Relaxed structures: MoSSe

Sheets with different numbers of (0001) layers were taken from layered MoSSe, stacked as in the bulk. Indices refer to the conventional cell of the ordered crystal (P-3m1). Each sheet stands free in vacuum, and its atoms and in-plane lattice relaxed.

A sheet of MoSSe (P-3m1), 5 layers, relaxed in PBE+D3(BJ) (GPAW):
15
Lattice="3.2108 0 0 -1.6054 2.7807 0 0 0 41.0348" pbc="T T F"
Se 1.605 0.927 6.424
Mo 0 1.854 8.134
S 1.605 0.927 9.669
S 0 1.854 12.589
Mo 1.605 0.927 14.123
Se 0 1.854 15.833
Se 1.605 0.927 18.895
Mo 0 1.854 20.605
S 1.605 0.927 22.139
S 0 1.854 25.068
Mo 1.605 0.927 26.601
Se 0 1.854 28.311
Se 1.605 0.927 31.367
Mo 0 1.854 33.077
S 1.605 0.927 34.613
